Relaxed structures from a DFT study of Rh on In's site in InP (F-43m)

They can include metastable forms and reference structures, such as a clean host or a free molecule. Learned potentials proposed many of the starting structures, and made any amorphous part.

A periodic cell (In26P27Rh), relaxed in r2SCAN+rVV10:
54
Lattice="-8.8286 0 8.8286 0 8.8286 8.8286 -8.8286 8.8286 0" pbc="T T T"
In -2.9 0.039 2.902
In -2.918 5.821 2.921
In -8.82 5.978 2.903
In -8.792 11.7 2.929
In -5.826 8.805 3.008
P -4.412 4.39 4.417
P -10.285 10.287 4.441
P -7.33 7.339 4.455
In -2.997 8.824 5.827
In -5.931 0.039 5.924
In -5.905 5.82 5.914
In -8.814 8.816 5.908
In -11.762 11.785 5.897
P -4.443 7.347 7.332
P -7.379 4.329 7.377
P -10.29 7.334 7.368
P -13.221 10.286 7.371
P -7.358 10.312 7.363
P -10.293 13.266 7.36
Rh -8.826 0.176 8.834
In -8.829 5.849 8.827
In -14.763 5.981 8.841
In -2.89 5.985 8.813
In -11.753 8.816 8.841
In -5.903 8.818 8.816
In -2.927 11.702 8.783
In -8.826 11.795 8.831
In -14.737 11.695 8.864
P -10.093 16.403 10.112
P -10.278 4.33 10.28
P -13.206 7.341 10.327
P -7.367 7.337 10.288
P -16.213 10.031 10.284
P -10.296 10.312 10.296
P -4.433 10.29 10.286
P -13.229 13.267 10.278
P -7.358 13.267 10.302
In -5.883 5.89 11.77
In -8.84 8.818 11.75
In -11.765 11.799 11.759
In -5.893 11.784 11.761
P -10.324 7.346 13.209
P -13.245 10.348 13.241
P -7.371 10.291 13.22
P -10.291 13.271 13.224
P -13.244 16.208 13.242
P -16.2 13.268 13.257
In -8.876 11.706 14.721
In -14.723 11.8 14.723
In -11.778 14.718 14.712
In -8.84 5.984 14.759
P -10.268 10.057 16.206
P -13.26 13.27 16.204
P -16.379 16.404 16.386

A periodic cell (In26P27Rh, atomic moments summing to 1.3 μB), relaxed in r2SCAN+rVV10:
54
Lattice="-8.8286 0 8.8286 0 8.8286 8.8286 -8.8286 8.8286 0" pbc="T T T"
In -2.881 0.015 2.885
In -2.955 5.899 2.947
In -5.876 2.933 2.95
P -4.415 4.407 4.414
P -7.354 7.359 4.407
P -10.283 10.299 4.407
In -5.948 0.015 5.943
In -8.843 2.936 5.922
In -2.956 2.933 5.876
In -11.777 5.899 5.882
In -5.879 5.899 5.878
In -0.014 5.898 5.908
In -8.822 8.826 5.885
P -7.356 4.426 7.356
P -10.301 7.361 7.358
P -4.404 7.36 7.354
P -13.255 10.297 7.374
P -7.349 10.296 7.352
P -10.303 13.212 7.352
In -11.728 2.932 8.816
In -5.924 2.938 8.84
In -8.829 5.898 8.829
In -2.913 5.903 8.812
In -11.776 8.827 8.835
In -5.881 8.827 8.823
In -8.828 11.757 8.829
In -5.916 14.729 8.84
Rh -8.822 17.637 8.833
P -10.135 16.265 10.141
P -16.321 10.178 10.174
P -10.3 4.426 10.303
P -13.255 7.36 10.303
P -7.355 7.361 10.301
P -10.306 10.296 10.306
P -4.401 10.297 10.285
P -13.241 13.25 10.302
P -7.354 13.214 10.305
In -8.815 2.942 11.74
In -14.753 8.864 11.738
In -8.819 14.727 11.747
In -5.879 5.902 11.775
In -8.835 8.827 11.772
In -11.778 11.775 11.778
P -10.303 7.358 13.249
P -13.24 10.294 13.245
P -16.177 13.25 13.245
P -10.303 13.248 13.245
P -13.241 16.22 13.244
P -7.373 10.298 13.252
In -14.704 11.775 14.711
In -11.73 8.863 14.75
P -13.238 13.248 16.188
P -10.157 10.168 16.321
P -16.351 16.263 16.342

A periodic cell (In26P27Rh, charge +2), relaxed in r2SCAN+rVV10:
54
Lattice="-8.8286 0 8.8286 0 8.8286 8.8286 -8.8286 8.8286 0" pbc="T T T"
In -5.884 5.889 0.035
In -2.926 2.921 0.058
In -0.049 2.923 2.93
In -5.884 2.959 2.946
In -8.798 5.888 2.943
In -5.9 8.798 2.927
In -2.951 0.033 2.952
In -2.954 5.886 2.957
P -4.412 4.406 4.417
P -7.364 7.357 4.424
P -10.297 10.28 4.434
In -5.876 0.034 5.879
In -8.775 2.919 5.905
In -2.943 2.959 5.884
In -11.755 5.871 5.901
In -5.875 5.886 5.873
In -0.03 5.891 5.887
In -8.828 8.821 5.908
In -2.924 8.799 5.906
In -5.891 11.754 5.896
P -7.356 4.422 7.362
P -10.296 7.343 7.36
P -4.425 7.356 7.366
P -13.221 10.281 7.359
P -7.359 10.29 7.362
P -10.288 13.23 7.368
In -5.898 2.923 8.776
In -8.826 5.898 8.831
In -2.942 5.89 8.794
In -11.746 8.821 8.828
In -5.908 8.821 8.83
In -8.827 11.751 8.829
Rh -8.822 17.584 8.835
P -16.357 10.135 10.125
P -10.184 16.314 10.184
P -10.294 4.423 10.302
P -7.356 7.344 10.302
P -13.228 7.357 10.294
P -10.294 10.29 10.299
P -4.433 10.279 10.303
P -13.247 13.216 10.304
P -7.365 13.23 10.292
In -5.898 5.874 11.76
In -8.827 8.822 11.751
In -11.76 11.754 11.765
P -10.291 7.357 13.236
P -13.24 10.299 13.245
P -7.354 10.28 13.228
P -16.181 13.216 13.24
P -13.24 16.147 13.246
P -10.298 13.213 13.254
P -13.231 13.213 16.188
P -16.298 16.313 16.306
P -10.119 10.126 16.372

A periodic cell (In26P27Rh, charge -2), relaxed in r2SCAN+rVV10:
54
Lattice="-8.8286 0 8.8286 0 8.8286 8.8286 -8.8286 8.8286 0" pbc="T T T"
In -11.62 8.809 2.827
In -5.859 2.9 2.958
P -4.411 4.404 4.421
P -7.343 7.35 4.403
P -10.26 10.316 4.39
In -11.792 5.924 5.875
In -5.87 5.91 5.901
In -8.81 8.833 5.871
In -11.794 11.727 5.879
In -8.815 14.726 5.934
P -10.31 13.192 7.343
P -7.353 4.425 7.366
P -10.301 7.383 7.365
P -4.357 7.359 7.356
P -13.294 10.305 7.396
P -7.328 10.299 7.352
In -11.681 2.934 8.747
In -8.822 5.906 8.836
In -11.808 8.829 8.849
In -5.837 8.833 8.819
Rh -17.629 8.851 8.848
In -8.825 11.758 8.833
In -5.961 14.736 8.81
In -14.78 11.775 8.923
In -11.682 14.744 8.852
P -10.031 16.254 10.089
P -16.319 10.184 10.203
P -10.287 4.425 10.309
P -13.29 7.356 10.311
P -7.341 7.385 10.306
P -10.316 10.297 10.318
P -4.351 10.305 10.278
P -7.34 13.193 10.323
P -13.227 13.284 10.31
In -14.773 8.918 11.739
In -17.563 11.789 11.735
In -8.835 14.727 11.732
In -11.781 5.907 11.764
In -8.837 8.832 11.799
In -11.789 11.794 11.8
In -14.676 14.765 11.796
P -10.305 7.347 13.265
P -13.229 10.288 13.255
P -7.383 10.312 13.281
P -16.151 13.286 13.256
P -10.308 13.277 13.252
P -13.232 16.292 13.253
In -14.676 11.793 14.704
In -11.687 8.924 14.769
In -8.91 11.774 14.78
In -14.852 17.635 14.844
P -13.233 13.274 16.196
P -10.13 10.159 16.329
P -16.438 16.245 16.407

A periodic cell (In26P27Rh, charge -2, atomic moments summing to 1.4 μB), relaxed in r2SCAN+rVV10:
54
Lattice="-8.8286 0 8.8286 0 8.8286 8.8286 -8.8286 8.8286 0" pbc="T T T"
P -4.412 4.409 4.416
P -7.346 7.346 4.42
P -10.302 10.294 4.423
In -5.904 5.865 5.906
In -8.821 8.823 5.883
In -11.759 11.788 5.901
P -4.413 7.348 7.348
P -7.364 4.351 7.362
P -10.295 7.339 7.363
P -13.238 10.293 7.356
P -7.355 10.308 7.36
P -10.293 13.279 7.362
Rh -8.831 0.114 8.828
In -8.829 5.842 8.827
In -11.776 8.823 8.835
In -5.879 8.824 8.823
In -8.827 11.804 8.831
In -14.757 11.691 8.889
In -11.709 14.803 8.88
P -10.13 16.369 10.145
P -16.267 10.112 10.224
P -10.292 4.35 10.295
P -13.239 7.347 10.312
P -7.362 7.339 10.293
P -10.299 10.307 10.301
P -4.414 10.295 10.303
P -13.241 13.25 10.278
P -7.358 13.28 10.3
In -17.595 11.693 11.737
In -8.881 14.799 11.717
In -11.718 17.627 11.721
In -11.751 5.865 11.752
In -8.834 8.824 11.775
In -14.723 8.868 11.766
In -11.784 11.793 11.78
In -5.896 11.788 11.757
In -14.708 14.701 11.777
P -10.308 7.348 13.242
P -13.242 10.304 13.243
P -7.353 10.295 13.238
P -16.203 13.251 13.248
P -10.286 13.252 13.236
P -13.243 16.193 13.243
In -11.761 8.873 14.722
In -8.896 11.699 14.742
In -14.703 11.793 14.704
In -11.78 14.698 14.708
In -17.604 14.804 14.774
In -14.767 17.627 14.765
P -13.248 13.25 16.205
P -10.219 10.129 16.258
P -16.344 16.37 16.353
In -11.734 11.696 17.589
In -14.772 14.801 17.606

A periodic cell (In26P27Rh, charge -4), relaxed in r2SCAN+rVV10:
54
Lattice="-8.8286 0 8.8286 0 8.8286 8.8286 -8.8286 8.8286 0" pbc="T T T"
P -4.423 4.442 4.407
P -7.368 7.372 4.37
P -10.329 10.303 4.397
In -2.933 2.98 5.896
In -5.917 5.921 5.892
In -8.84 8.831 5.852
P -7.354 4.367 7.343
P -13.257 10.304 7.333
P -7.363 10.309 7.347
P -10.303 7.338 7.353
P -4.393 7.362 7.356
P -10.298 13.302 7.362
In -8.836 5.828 8.821
In -11.799 8.832 8.819
In -5.872 8.833 8.823
In -8.834 11.813 8.824
Rh -8.857 17.507 8.805
In -14.817 11.649 8.928
In -11.73 14.782 8.927
P -16.437 10.04 10.049
P -10.216 16.345 10.197
P -10.316 4.366 10.3
P -7.367 7.341 10.293
P -13.282 7.37 10.288
P -10.307 10.309 10.299
P -4.413 10.306 10.31
P -13.274 13.211 10.268
P -7.371 13.307 10.284
In -11.763 5.92 11.743
In -14.814 8.973 11.666
In -17.56 11.648 11.668
In -5.912 11.808 11.745
In -8.938 14.794 11.705
In -11.765 17.583 11.745
In -8.833 8.832 11.792
In -11.806 11.795 11.802
In -14.731 14.655 11.763
P -13.248 10.265 13.238
P -7.344 10.307 13.248
P -16.228 13.211 13.215
P -13.254 16.118 13.235
P -10.304 7.365 13.268
P -10.272 13.219 13.256
In -14.689 11.795 14.675
In -11.775 14.657 14.709
In -14.74 17.584 14.726
In -11.693 8.954 14.797
In -8.941 11.662 14.798
In -17.563 14.788 14.763
P -13.232 13.219 16.209
P -16.292 16.349 16.276
P -10.09 10.063 16.397
In -11.692 11.662 17.542
In -14.778 14.794 17.545

A periodic cell (In26P27Rh, charge -3, atomic moments summing to 0.7 μB), relaxed in r2SCAN+rVV10:
54
Lattice="-8.8286 0 8.8286 0 8.8286 8.8286 -8.8286 8.8286 0" pbc="T T T"
P -4.425 4.413 4.405
P -7.37 7.345 4.373
P -10.303 10.296 4.381
In -2.958 2.926 5.877
In -5.905 5.906 5.884
In -8.832 8.822 5.851
P -7.362 4.388 7.347
P -10.311 7.351 7.349
P -7.356 10.293 7.342
P -10.316 13.235 7.343
P -4.388 7.345 7.351
P -13.283 10.294 7.356
In -8.838 5.86 8.82
In -11.809 8.822 8.826
In -5.865 8.823 8.814
Rh -0.009 8.825 8.822
In -8.838 11.779 8.82
In -14.795 11.714 8.912
In -11.715 14.751 8.886
P -16.358 10.134 10.139
P -10.126 16.292 10.116
P -10.311 4.389 10.295
P -13.29 7.348 10.288
P -7.362 7.352 10.294
P -10.317 10.292 10.301
P -4.39 10.294 10.286
P -13.257 13.239 10.287
P -7.36 13.236 10.298
In -11.777 5.906 11.75
In -14.796 8.921 11.696
In -17.578 11.718 11.698
In -8.906 14.749 11.7
In -11.692 17.59 11.679
In -8.843 8.822 11.79
In -11.806 11.779 11.793
In -5.893 11.753 11.761
In -14.709 14.702 11.777
P -13.25 10.263 13.237
P -16.196 13.24 13.23
P -10.301 13.237 13.242
P -13.25 16.208 13.238
P -10.308 7.343 13.264
P -7.371 10.297 13.263
In -14.694 11.779 14.681
In -11.794 14.696 14.694
In -11.709 8.917 14.772
In -8.928 11.714 14.776
In -17.603 14.748 14.765
In -14.813 17.59 14.791
P -13.245 13.236 16.189
P -10.147 10.129 16.332
P -16.381 16.293 16.353
In -11.705 11.712 17.557
In -14.793 14.752 17.578

A periodic cell (In26P27Rh, charge -1, atomic moments summing to 0.7 μB), relaxed in r2SCAN+rVV10:
54
Lattice="-8.8286 0 8.8286 0 8.8286 8.8286 -8.8286 8.8286 0" pbc="T T T"
In -8.826 5.937 2.895
In -2.93 5.85 2.927
In -11.677 8.832 2.859
P -4.411 4.384 4.414
P -7.332 7.338 4.423
P -10.272 10.29 4.411
In -5.889 5.852 5.902
In -8.808 8.815 5.885
In -11.774 11.749 5.886
P -4.405 7.346 7.336
P -10.301 13.227 7.344
P -7.365 4.36 7.364
P -10.289 7.346 7.363
P -13.252 10.283 7.378
P -7.344 10.302 7.351
Rh -8.824 0.098 8.824
In -8.825 5.856 8.826
In -11.773 8.811 8.841
In -5.875 8.817 8.811
In -8.824 11.777 8.825
In -11.701 14.778 8.826
In -14.755 11.718 8.886
P -10.063 16.321 10.097
P -16.261 10.105 10.238
P -10.283 4.36 10.29
P -13.24 7.339 10.318
P -7.357 7.348 10.287
P -10.302 10.299 10.298
P -4.394 10.289 10.275
P -7.345 13.226 10.307
P -13.228 13.267 10.281
In -17.591 11.729 11.743
In -8.839 8.815 11.766
In -14.708 8.857 11.78
In -5.878 11.749 11.767
In -11.774 11.793 11.768
In -14.696 14.729 11.772
P -10.313 7.34 13.232
P -13.235 10.316 13.238
P -7.376 10.29 13.243
P -16.18 13.269 13.249
P -10.295 13.269 13.226
P -13.237 16.235 13.239
In -11.762 8.865 14.702
In -8.893 11.733 14.733
In -14.699 11.791 14.705
In -11.779 14.727 14.701
In -8.82 5.939 14.757
In -5.972 8.828 14.79
P -10.216 10.126 16.244
P -13.247 13.267 16.19
P -16.398 16.316 16.395
In -11.729 11.727 17.587
In -14.767 14.768 17.648

A periodic cell (In26P27Rh, charge -1, atomic moments summing to 2.1 μB), relaxed in r2SCAN+rVV10:
54
Lattice="-8.8286 0 8.8286 0 8.8286 8.8286 -8.8286 8.8286 0" pbc="T T T"
In -5.893 2.962 2.938
P -4.415 4.424 4.414
P -7.36 7.363 4.405
P -10.303 10.303 4.415
In -2.939 2.963 5.888
In -5.889 5.903 5.884
In -8.829 8.833 5.881
P -7.353 4.412 7.354
P -10.299 7.353 7.357
P -4.408 7.362 7.36
P -13.24 10.302 7.353
P -7.354 10.303 7.356
P -10.295 13.258 7.361
In -8.828 5.88 8.829
In -11.774 8.834 8.828
In -5.882 8.833 8.829
In -14.758 11.731 8.845
In -8.829 11.782 8.828
Rh -8.825 17.615 8.832
In -11.741 14.756 8.855
P -16.323 10.17 10.159
P -10.2 16.299 10.198
P -10.302 4.412 10.305
P -13.249 7.363 10.296
P -7.356 7.353 10.303
P -10.3 10.303 10.305
P -4.416 10.302 10.306
P -13.249 13.232 10.29
P -7.362 13.258 10.296
In -14.76 8.871 11.724
In -17.638 11.729 11.725
In -8.861 14.756 11.74
In -11.745 17.647 11.744
In -11.772 5.904 11.769
In -8.828 8.833 11.778
In -11.78 11.78 11.784
In -14.712 14.704 11.773
P -13.241 10.286 13.245
P -7.352 10.303 13.244
P -16.196 13.232 13.235
P -13.241 16.181 13.245
P -10.297 7.361 13.251
P -10.285 13.23 13.254
In -14.703 11.78 14.704
In -11.771 14.702 14.714
In -17.628 14.756 14.745
In -14.741 17.648 14.742
In -11.724 8.869 14.762
In -8.849 11.725 14.765
P -13.232 13.229 16.199
P -10.157 10.162 16.332
P -16.285 16.299 16.287
In -11.724 11.726 17.639
In -14.745 14.755 17.627

A periodic cell (In26P27Rh, charge +1, atomic moments summing to 0.7 μB), relaxed in r2SCAN+rVV10:
54
Lattice="-8.8286 0 8.8286 0 8.8286 8.8286 -8.8286 8.8286 0" pbc="T T T"
In -2.925 0.046 2.926
In -5.887 2.961 2.933
In -8.803 5.933 2.928
In -2.935 5.856 2.938
In -8.832 11.729 2.926
In -5.865 8.813 2.958
P -4.408 4.396 4.413
P -7.34 7.354 4.436
P -10.284 10.285 4.436
In -5.895 0.046 5.892
In -2.932 2.961 5.889
In -11.762 5.886 5.887
In -5.883 5.856 5.887
In -8.815 8.818 5.908
In -5.888 11.778 5.891
P -4.429 7.358 7.344
P -7.365 4.378 7.36
P -10.287 7.339 7.363
P -13.215 10.285 7.363
P -7.355 10.305 7.36
P -10.285 13.255 7.36
Rh -8.821 0.019 8.827
In -14.724 5.933 8.848
In -8.825 5.868 8.826
In -2.917 5.939 8.798
In -11.744 8.818 8.834
In -5.904 8.82 8.819
In -14.728 11.728 8.811
In -2.925 11.73 8.826
In -8.823 11.779 8.827
P -16.283 10.089 10.197
P -10.144 16.345 10.161
P -10.287 4.376 10.289
P -7.361 7.34 10.289
P -13.214 7.354 10.309
P -10.292 10.305 10.294
P -4.43 10.287 10.288
P -13.235 13.243 10.286
P -7.358 13.255 10.293
In -8.831 8.82 11.745
In -5.887 5.886 11.759
In -11.761 11.78 11.759
P -10.306 7.356 13.22
P -13.238 10.324 13.239
P -7.361 10.288 13.217
P -16.185 13.243 13.243
P -10.293 13.246 13.234
P -13.239 16.181 13.238
In -8.844 5.938 14.726
In -11.778 8.822 14.697
In -8.825 11.731 14.718
P -13.241 13.245 16.188
P -10.19 10.105 16.283
P -16.316 16.344 16.33

A periodic cell (In63P64Rh, charge -1, atomic moments summing to 0.7 μB), relaxed in r2SCAN+rVV10:
128
Lattice="-11.7714 0 11.7714 0 11.7714 11.7714 -11.7714 11.7714 0" pbc="T T T"
In -14.603 11.775 2.841
In -2.926 5.851 2.924
In -5.892 8.825 2.937
In -11.77 8.895 2.889
P -4.41 4.401 4.412
P -7.354 7.346 4.419
P -10.278 10.297 4.415
P -13.213 13.242 4.398
In -5.887 0.003 5.885
In -11.778 5.902 5.876
In -5.887 5.872 5.887
In -14.705 8.848 5.874
In -8.83 8.823 5.889
In -2.94 8.825 5.888
In -11.754 11.767 5.874
In -5.886 11.771 5.885
In -14.7 14.699 5.871
P -7.363 4.4 7.362
P -10.293 7.342 7.368
P -4.417 7.347 7.354
P -13.232 10.307 7.362
P -7.351 10.288 7.359
P -16.186 13.246 7.363
P -10.293 13.247 7.355
P -13.245 16.182 7.352
In -8.847 5.852 8.849
In -17.674 8.848 8.839
In -11.77 8.821 8.83
In -5.876 8.828 8.837
In -14.714 11.773 8.834
In -8.819 11.775 8.822
In -17.682 14.697 8.847
In -11.766 14.72 8.826
In -14.713 17.66 8.832
P -10.316 4.367 10.311
P -13.241 7.347 10.304
P -7.364 7.346 10.293
P -16.187 10.307 10.314
P -10.296 10.301 10.296
P -4.395 10.306 10.28
P -19.159 13.236 10.329
P -13.241 13.249 10.303
P -7.348 13.248 10.295
P -16.194 16.18 10.297
P -10.302 16.194 10.303
P -13.245 19.133 10.293
Rh -11.777 0.122 11.766
In -17.666 5.9 11.764
In -11.772 5.86 11.771
In -5.879 5.899 11.777
In -14.716 8.822 11.773
In -8.828 8.824 11.769
In -20.671 8.901 11.768
In -2.863 8.911 11.773
In -17.679 11.767 11.79
In -11.772 11.771 11.772
In -5.864 11.77 11.754
In -20.667 14.655 11.836
In -14.719 14.719 11.777
In -8.824 14.721 11.765
In -11.771 17.681 11.772
P -13.002 22.215 13.039
P -13.229 4.368 13.232
P -10.303 7.349 13.239
P -13.248 10.3 13.246
P -7.356 10.31 13.229
P -22.145 13.056 13.197
P -16.194 13.246 13.248
P -4.384 13.24 13.214
P -10.302 13.25 13.24
P -19.14 16.182 13.238
P -13.241 16.193 13.24
P -7.348 16.181 13.245
P -16.152 19.173 13.221
P -16.179 7.344 13.251
P -19.143 10.3 13.264
P -10.293 19.13 13.252
In -11.774 8.822 14.713
In -5.869 8.85 14.701
In -20.594 11.814 14.732
In -14.724 11.774 14.721
In -8.831 11.774 14.709
In -23.478 14.668 14.67
In -17.661 14.728 14.723
In -11.777 14.721 14.717
In -5.863 14.698 14.696
In -20.59 17.668 14.721
In -14.707 17.686 14.705
In -8.83 17.657 14.712
P -16.138 22.107 16.14
P -13.251 7.344 16.177
P -16.19 10.287 16.187
P -10.311 10.307 16.181
P -13.25 13.248 16.189
P -7.358 13.247 16.181
P -19.107 13.257 16.208
P -22.069 16.191 16.183
P -16.18 16.212 16.174
P -10.298 16.182 16.192
P -19.119 19.158 16.189
P -13.229 19.167 16.16
In -11.767 5.9 17.664
In -8.838 8.847 17.666
In -11.789 11.768 17.669
In -20.59 14.729 17.658
In -14.726 14.731 17.654
In -8.845 14.699 17.674
In -17.657 17.671 17.656
P -13.262 10.3 19.134
P -10.331 13.241 19.148
P -16.208 13.26 19.104
P -19.135 16.211 19.137
P -13.247 16.195 19.126
P -16.195 19.16 19.123
P -22.085 19.166 19.153
P -19.176 22.106 19.173
In -14.719 11.824 20.582
In -17.654 14.731 20.591
In -11.843 14.674 20.637
In -20.606 17.685 20.608
In -14.726 17.67 20.589
In -11.767 8.899 20.658
In -8.942 11.77 20.701
P -13.181 13.082 22.116
P -16.179 16.191 22.073
P -19.159 19.169 22.09
P -22.298 22.21 22.29
In -14.659 14.667 23.472

A periodic cell (In63P64Rh), relaxed in r2SCAN+rVV10:
128
Lattice="-11.7714 0 11.7714 0 11.7714 11.7714 -11.7714 11.7714 0" pbc="T T T"
In -2.877 0.029 2.88
In -2.92 5.833 2.92
In -8.833 5.9 2.938
In -5.864 8.8 2.946
In -11.752 8.941 2.883
In -11.736 14.631 2.91
In -8.757 11.765 3.019
P -4.409 4.4 4.411
P -7.351 7.345 4.422
P -13.229 13.236 4.431
P -10.271 10.296 4.452
In -5.886 0.014 5.886
In -5.885 5.867 5.887
In -14.712 8.844 5.872
In -8.825 8.799 5.911
In -2.944 8.801 5.865
In -11.757 11.766 5.904
In -5.887 11.757 5.885
In -14.708 14.716 5.892
P -7.362 4.4 7.362
P -10.304 7.33 7.38
P -4.419 7.346 7.353
P -13.241 10.294 7.365
P -7.361 10.294 7.366
P -16.179 13.242 7.367
P -10.295 13.257 7.366
P -13.239 16.194 7.363
In -2.937 5.902 8.835
In -17.674 8.844 8.834
In -11.771 8.821 8.837
In -5.903 8.802 8.829
In -14.708 11.77 8.837
In -8.83 11.775 8.832
In -17.655 14.715 8.837
In -11.767 14.729 8.838
In -8.895 0.03 8.89
In -8.851 5.833 8.853
P -10.323 4.342 10.319
P -13.239 7.342 10.305
P -7.378 7.333 10.303
P -16.181 10.295 10.303
P -10.302 10.3 10.302
P -4.442 10.304 10.272
P -19.118 13.235 10.314
P -13.241 13.252 10.302
P -7.365 13.258 10.296
P -16.181 16.194 10.304
P -10.298 16.215 10.298
P -13.241 19.158 10.301
In -2.909 14.633 11.729
Rh -11.777 0.216 11.772
In -11.772 5.855 11.771
In -14.707 8.821 11.772
In -8.837 8.821 11.771
In -20.671 8.945 11.793
In -2.872 8.947 11.752
In -17.643 11.767 11.786
In -11.772 11.776 11.771
In -5.9 11.769 11.758
In -20.639 14.629 11.809
In -14.707 14.728 11.776
In -8.837 14.729 11.767
In -17.648 17.67 11.778
In -11.771 17.687 11.772
P -13.025 22.299 13.041
P -13.222 4.343 13.221
P -16.164 7.331 13.24
P -10.305 7.341 13.238
P -13.242 10.3 13.241
P -7.364 10.296 13.238
P -22.084 12.997 13.236
P -4.424 13.237 13.228
P -16.18 13.257 13.247
P -10.303 13.252 13.24
P -19.146 16.17 13.236
P -13.246 16.215 13.244
P -7.361 16.193 13.239
P -16.145 19.196 13.209
P -10.301 19.156 13.245
P -19.097 10.299 13.272
In -11.773 8.821 14.705
In -5.872 8.844 14.707
In -14.714 11.775 14.711
In -8.836 11.771 14.706
In -17.646 14.735 14.717
In -11.777 14.729 14.705
In -5.888 14.715 14.706
In -20.597 17.657 14.717
In -14.707 17.71 14.703
P -13.214 19.192 16.148
P -16.152 22.104 16.15
P -13.24 7.332 16.164
P -16.18 10.294 16.181
P -10.304 10.295 16.177
P -7.364 13.242 16.177
P -19.094 13.278 16.222
P -13.249 13.258 16.176
P -22.076 16.171 16.17
P -16.18 16.232 16.172
P -10.304 16.194 16.181
P -19.132 19.153 16.18
In -11.786 11.769 17.639
In -14.722 14.738 17.638
In -11.779 17.671 17.646
In -8.834 8.844 17.669
In -20.597 14.736 17.671
In -8.835 14.716 17.652
In -23.537 17.669 17.667
In -17.66 17.684 17.655
P -13.271 10.303 19.096
P -10.316 13.238 19.114
P -16.226 13.282 19.088
P -19.141 16.233 19.138
P -13.244 16.177 19.137
P -16.186 19.152 19.13
P -22.104 19.195 19.168
P -19.165 22.103 19.162
In -14.788 11.775 20.522
In -11.814 14.639 20.624
In -17.673 14.737 20.594
In -20.611 17.711 20.609
In -14.72 17.659 20.596
In -11.792 8.946 20.665
P -13.234 13.016 22.067
P -16.173 16.173 22.075
P -19.172 19.196 22.105
P -22.284 22.304 22.283
In -17.669 17.671 23.536

A periodic cell (In63P64Rh, charge +2), relaxed in r2SCAN+rVV10:
128
Lattice="-11.7714 0 11.7714 0 11.7714 11.7714 -11.7714 11.7714 0" pbc="T T T"
Rh -0.001 0.001 -0.001
In -2.923 2.923 0.039
In -5.883 5.885 0.006
In -8.845 8.85 0.027
In -2.927 0.028 2.926
In -0.036 2.923 2.922
In -8.824 5.885 2.948
In -11.745 8.849 2.926
In -8.848 11.739 2.923
In -5.896 2.955 2.952
In -2.953 5.899 2.954
In -5.879 8.827 2.951
P -4.415 4.417 4.415
P -7.359 7.362 4.412
P -10.308 10.306 4.421
P -13.242 13.237 4.422
In -5.886 0.004 5.886
In -8.821 2.955 5.878
In -2.95 2.954 5.894
In -11.768 5.884 5.889
In -5.886 5.893 5.886
In -0.005 5.885 5.884
In -14.71 8.831 5.893
In -8.822 8.827 5.892
In -2.951 8.827 5.88
In -11.773 11.772 5.906
In -5.885 11.769 5.886
In -8.834 14.708 5.89
P -7.356 4.416 7.357
P -10.307 7.362 7.357
P -4.413 7.362 7.359
P -13.245 10.299 7.362
P -7.36 10.311 7.359
P -16.185 13.237 7.357
P -10.302 13.245 7.363
P -13.236 16.187 7.36
In -8.844 0.028 8.845
In -11.734 2.924 8.849
In -5.876 2.954 8.82
In -14.706 5.887 8.837
In -8.819 5.898 8.818
In -2.948 5.885 8.823
In -17.649 8.83 8.833
In -11.771 8.835 8.834
In -5.894 8.826 8.821
In -0.027 8.85 8.846
In -2.924 11.737 8.849
In -14.709 11.774 8.833
In -8.836 11.774 8.835
In -11.773 14.711 8.835
In -5.89 14.708 8.836
In -8.832 17.651 8.832
P -10.302 4.425 10.303
P -13.242 7.363 10.3
P -7.358 7.361 10.307
P -16.179 10.299 10.297
P -10.302 10.302 10.303
P -4.424 10.305 10.308
P -19.12 13.238 10.301
P -13.241 13.242 10.302
P -7.364 13.245 10.302
P -16.183 16.188 10.306
P -10.3 16.184 10.3
P -13.237 19.128 10.306
In -8.848 2.924 11.735
In -2.927 8.85 11.744
In -11.771 5.906 11.772
In -5.888 5.885 11.767
In -14.708 8.835 11.771
In -8.834 8.835 11.771
In -17.635 11.773 11.769
In -11.771 11.774 11.771
In -5.908 11.772 11.774
In -14.708 14.712 11.77
In -8.836 14.712 11.773
In -11.772 17.642 11.771
P -22.224 13.089 13.089
P -13.094 22.221 13.094
P -13.24 4.426 13.241
P -16.185 7.362 13.237
P -10.3 7.363 13.243
P -19.119 10.306 13.235
P -13.24 10.303 13.241
P -7.363 10.299 13.246
P -16.179 13.245 13.241
P -10.302 13.242 13.242
P -4.424 13.238 13.243
P -19.152 16.16 13.243
P -13.243 16.184 13.243
P -7.361 16.188 13.236
P -16.166 19.148 13.245
P -10.306 19.127 13.236
In -8.836 5.886 14.706
In -11.771 8.835 14.709
In -5.893 8.831 14.71
In -14.707 11.774 14.707
In -8.834 11.774 14.71
In -17.652 14.709 14.709
In -11.77 14.712 14.708
In -14.711 17.651 14.711
P -13.236 7.362 16.186
P -16.182 10.311 16.183
P -10.297 10.299 16.181
P -19.151 13.244 16.163
P -13.241 13.245 16.18
P -7.358 13.237 16.186
P -22.072 16.16 16.161
P -16.187 16.183 16.188
P -10.307 16.188 16.183
P -19.129 19.122 16.184
P -13.245 19.147 16.166
P -16.164 22.066 16.165
In -8.832 8.831 17.65
In -11.769 11.773 17.636
In -14.708 14.708 17.654
In -17.657 17.655 17.657
P -13.234 10.306 19.12
P -10.301 13.237 19.121
P -19.126 16.183 19.128
P -22.069 19.148 19.149
P -16.184 19.122 19.13
P -19.148 22.065 19.149
P -16.163 13.244 19.153
P -13.243 16.159 19.154
P -16.16 16.159 22.073
P -19.148 19.147 22.07
P -13.09 13.089 22.224
P -22.22 22.223 22.22
